Crystal record: Cd2InGaAl2O8 (C2/m)

This crystal was derived from CdInAlO4 (Imma; itself made from CdIn2O4 by substitution) by replacing 50% of the In by Ga in an ordered pattern.

We optimised the atoms and lattice with plane-wave PBE in VASP, keeping the symmetry. We then ran the hybrid HSE06 (VASP) on the result. For comparison we relaxed it with the machine-learned potential MACE-MPA-0.

Computing times, on virtual CPUs of a shared server
Method | k-points | One run
PBE (VASP) | 6×6×6 | 3.1 min on 8 CPUs
rSCAN (VASP) | 6×6×6 | 5 min on 16 CPUs
HSE06 (VASP) | 3×3×3 | 18 min on 16 CPUs
MACE-MPA-0 | n/a | under 1 s on 1 CPU
One run is the wall time to compute the 14-atom cell from scratch, at fixed geometry with those k-points, plus any analysis of its bands, orbitals and charges, which differs between methods.

Property | Method and value
Band gap (eV) | PBE gives 1.60, HSE06 gives 3.14
Formation energy (eV/atom) | PBE gives −1.973, MACE-MPA-0 gives −2.119
Volume per atom (Å³) | PBE gives 11.96, MACE-MPA-0 gives 11.90
Bulk modulus (GPa) | MACE-MPA-0 gives 149
Harmonic-mean electron mass (m_e) | PBE gives 0.222

In PBE the gap is indirect; the valence edge is mainly O p.

At 0 K, MACE-MPA-0 finds no imaginary vibration at the zone centre.

The crystal is monoclinic (C2/m). Its primitive cell in POSCAR format:
Cd2InGaAl2O8
1.0
3.018 -3.2316 4.4593
-3.018 3.0717 4.3447
-3.018 -3.0717 -4.3447
O Al Cd Ga In
8 2 2 1 1
Direct
0.2972 0.2453 0.0519
0.705 0.7448 0.5087
0.705 0.1963 0.9602
0.3044 0.763 0.5414
0.295 0.8037 0.0398
0.6956 0.237 0.4586
0.7028 0.7547 0.9481
0.295 0.2552 0.4913
0.5 0 0
0.5 0.5 0.5
0.8831 0.6301 0.253
0.1169 0.3699 0.747
0.5 0 0.5
0 0 0

Al has 6 O at 1.95 to 2.00 Å; Cd has 4 O at 2.18 to 2.20 Å; In has 6 O at 2.18 to 2.20 Å.